Crystal record: Cu2ZnGeSeSTe2 (Cm)

Cu2ZnGeSeSTe2 was derived from Cu2ZnSiS2Te2 (Fmm2) by replacing 50% of the S by Se in an ordered pattern, then replacing Si by Ge.

r2SCAN: meta-GGA DFT (our DFT code), gave the structure
PBEsol: plane-wave DFT (our DFT code), relaxed for itself
MACE-MPA-0: machine-learned potential, relaxed for itself
TASK: meta-GGA DFT (VASP), at the r2SCAN geometry

Computing times, on virtual CPUs of a shared AMD EPYC server
Method | k-points | One run
r2SCAN (our DFT code) | 8×8×8 | 2.8 min on 2 CPUs
PBEsol (our DFT code) | 8×8×8 | 3.4 min on 1 CPU
r2SCAN+D3(BJ)-ATM (our DFT code) | 8×8×8 | 3.1 min on 1 CPU
TASK (VASP) | 8×8×8 | not given
HSE06 (our DFT code) | 8×8×8 | 1.8 min on 16 CPUs
HISS (our DFT code) | 8×8×8 | 1.8 min on 16 CPUs
MACE-MPA-0 | n/a | under 1 s on 1 CPU
One run is the wall time to compute the 8-atom cell from scratch, at fixed geometry with those k-points, plus any analysis of its bands, orbitals and charges, which differs between methods.

Spin-orbit coupling is left out of the properties listed below, though the crystal holds Te. The formation energy's elemental references include the S8 molecule. TASK is a meta-GGA for band gaps, whose exchange depends strongly on the kinetic energy density, with LDA correlation. The density of states is a broadened average over interpolated bands, and can be 20% or more from the value at the Fermi level itself.

The crystal is monoclinic (Cm). Its primitive cell in extended XYZ format, in Å:
8
Lattice="-0.0119 4.0936 5.7102 4.0127 0 5.7017 4.0246 4.0936 -0.0085" pbc="T T T"
Ge 4.074 4.094 3.205
Se 2.081 4.094 4.642
S 5.96 4.094 4.574
Cu 6.02 6.029 5.765
Cu 6.02 2.158 5.765
Zn 3.947 4.094 8.99
Te 4.01 2.054 7.337
Te 4.01 6.133 7.337

Property | r2SCAN | PBEsol | MACE-MPA-0 | TASK
Band gap (eV) | 0.00 | 0.00 | n/a | 0.15
Formation energy (eV/atom) | −0.326 | −0.238 | −0.287 | n/a
Volume per atom (Å³) | 23.52 | 23.02 | 24.42 | n/a
Bulk modulus (GPa) | n/a | n/a | 51 | n/a
Density of states at E_F (states/eV per atom) | 0.07 | 0.11 | n/a | n/a
Highest phonon at Γ (cm⁻¹) | 301 | 300 | 276 | n/a

It has no band gap in r2SCAN, and the states at the Fermi level are mainly Te p and Cu d.

At 0 K, r2SCAN finds no imaginary vibration at the zone centre.